Relaxed structures: Au

In pure Au, one Au atom in 32 was replaced by Ag, Cd or In. All runs used one cell of 32 atoms, in which the atoms and the lattice relaxed.

Ag substituting for Au in Au (Im-3m), 1 in 32, relaxed in PBE (VASP):
{"group": "Fm-3m", "cell": {"a": 13.213}, "sites": [["Ag", "4a", 0, 0, 0], ["Au", "4b", 0, 0, 0.5], ["Au", "8c", 0.25, 0.25, 0.25], ["Au", "24d", 0, 0.25, 0.25], ["Au", "24e", 0, 0, 0.2487], ["Au", "32f", 0.1248, 0.1248, 0.3752], ["Au", "32f", 0.1252, 0.1252, 0.1252]]}

Cd substituting for Au in Au (Im-3m), 1 in 32, relaxed in PBE (VASP):
{"group": "R-3m", "cell": {"a": 9.357, "c": 22.924}, "sites": [["Au", "3b", 0, 0, 0.5], ["Au", "6c", 0, 0, 0.1258], ["Au", "6c", 0, 0, 0.25], ["Au", "6c", 0, 0, 0.3753], ["Au", "9d", 0, 0.5, 0.5], ["Au", "9e", 0, 0.5, 0], ["Au", "18h", 0.0007, 0.5004, 0.1251], ["Au", "18h", 0.0011, 0.5005, 0.7497], ["Au", "18h", 0.0022, 0.5011, 0.3753], ["Cd", "3a", 0, 0, 0]]}

In substituting for Au in Au (Im-3m), 1 in 32, relaxed in PBE (VASP):
{"group": "Fm-3m", "cell": {"a": 13.244}, "sites": [["Au", "4b", 0, 0, 0.5], ["Au", "8c", 0.25, 0.25, 0.25], ["Au", "24d", 0, 0.25, 0.25], ["Au", "24e", 0, 0, 0.2509], ["Au", "32f", 0.125, 0.125, 0.375], ["Au", "32f", 0.1255, 0.1255, 0.1255], ["In", "4a", 0, 0, 0]]}
